Relaxed structures: IrPdGe

Films of IrPdGe with (100) faces were cut to different thicknesses. Each has the bulk's composition, and bare surfaces. Indices refer to the conventional cell of the ordered crystal (P4/nmm). The in-plane lattice was held at the bulk's, and all atoms relaxed.

The (100) surface of IrPdGe (P4/nmm), 3.8 Å film, relaxed in PBEsol (VASP):
6
Lattice="3.839 0 0 0 6.2721 0 0 0 14.9164" pbc="T T F"
Ge 1.919 1.564 6.409
Ir 0 6.243 6.533
Pd 1.919 4.02 6.928
Pd 0 2.252 7.989
Ir 1.919 0.029 8.384
Ge 0 4.708 8.507

The (100) surface of IrPdGe (P4/nmm), 5.7 Å film, relaxed in PBEsol (VASP):
9
Lattice="3.839 0 0 0 6.2721 0 0 0 16.8329" pbc="T T F"
Ge 1.919 1.559 6.394
Ir 0 0.035 6.519
Pd 1.919 3.937 6.933
Ir 1.919 0.08 8.416
Pd 0 2.228 8.416
Ge 0 4.699 8.416
Pd 1.919 3.937 9.9
Ir 0 0.035 10.314
Ge 1.919 1.559 10.439

The (100) surface of IrPdGe (P4/nmm), 7.7 Å film, relaxed in PBEsol (VASP):
12
Lattice="3.839 0 0 0 6.2721 0 0 0 18.7493" pbc="T T F"
Ge 1.919 1.476 6.403
Ir 0 6.175 6.516
Pd 1.919 3.893 6.968
Pd 0 2.195 8.242
Ir 1.919 0.008 8.417
Ge 0 4.627 8.471
Ge 1.919 1.645 10.278
Ir 0 6.264 10.332
Pd 1.919 4.077 10.507
Pd 0 2.379 11.781
Ir 1.919 0.097 12.233
Ge 0 4.796 12.346

The (100) surface of IrPdGe (P4/nmm), 9.6 Å film, relaxed in PBEsol (VASP):
15
Lattice="3.839 0 0 0 6.2721 0 0 0 20.6657" pbc="T T F"
Ge 1.919 1.554 6.38
Ir 0 0.017 6.501
Pd 1.919 3.912 7.027
Ir 1.919 0.075 8.379
Pd 0 2.263 8.443
Ge 0 4.71 8.442
Ir 0 0.005 10.333
Ge 1.919 1.586 10.333
Pd 1.919 3.96 10.333
Pd 0 2.263 12.223
Ge 0 4.71 12.224
Ir 1.919 0.075 12.287
Pd 1.919 3.912 13.639
Ir 0 0.017 14.165
Ge 1.919 1.554 14.286
